Computed properties of EuCd2SbAs (P-3m1)

EuCd2SbAs was built from CaCd2As2 (P-3m1) by replacing Ca by Eu, then making a 2 + 2 superlattice of As and Sb (0001) planes.

Method
The geometry is from PBE (VASP, 500 eV cutoff) under symmetry constraints. Values from the machine-learned potential MACE-MPA-0 follow a separate relaxation.

Computing times, on virtual CPUs of a shared server
Method | k-points | One run
PBE (VASP) | 7×7×2 | 7.7 min on 16 CPUs
MACE-MPA-0 | n/a | under 1 s on 1 CPU
One run is the wall time to compute the 10-atom cell from scratch, at fixed geometry with those k-points, plus any analysis of its bands, orbitals and charges, which differs between methods.

The density of states is a broadened average over interpolated bands, and can be 20% or more from the value at the Fermi level itself. The orbitals' densities at the program's own Fermi level add up to more than the PBE density of states. Two such values in three are over 10% too low, and some by half. PBE: Without U the 4f levels lie too near the Fermi level. The spins were started parallel, and another order may lie lower. The k-mesh alone can make changes of about 3% in the density of states, so its trend here is hardly resolved. A review of the runs doubts the density of states from PBE (VASP), as the average over energy may be centred away from the program's own Fermi level.

Structure
data_EuCd2SbAs
_symmetry_space_group_name_H-M 'P-3m1'
_symmetry_Int_Tables_number 164
_cell_length_a 4.648
_cell_length_b 4.648
_cell_length_c 14.897
_cell_angle_alpha 90
_cell_angle_beta 90
_cell_angle_gamma 120
loop_
_atom_site_label
_atom_site_fract_x
_atom_site_fract_y
_atom_site_fract_z
Eu1 0 0 0.2651
Sb1 0.6667 0.3333 0.1361
As1 0.3333 0.6667 0.3763
Cd1 0.3333 0.6667 0.0673
Cd2 0.6667 0.3333 0.4332

Properties
Property | PBE | MACE-MPA-0
Formation energy (eV/atom) | −0.555 | −0.562
Spin moment per atom (μB) | 1.39 | n/a
Volume per atom (Å³) | 27.88 | 27.84
Bulk modulus (GPa) | n/a | 45
Density of states within 0.4 eV of E_F (states/eV per atom) | 0.58 | n/a

It has no band gap in PBE. Local-orbital RPBE in the program PySCF disagrees on the density of states within 0.4 eV of E_F, giving 0.07 states/eV per atom.

Stability
At 0 K, MACE-MPA-0 finds no imaginary vibration in a supercell of 40 atoms.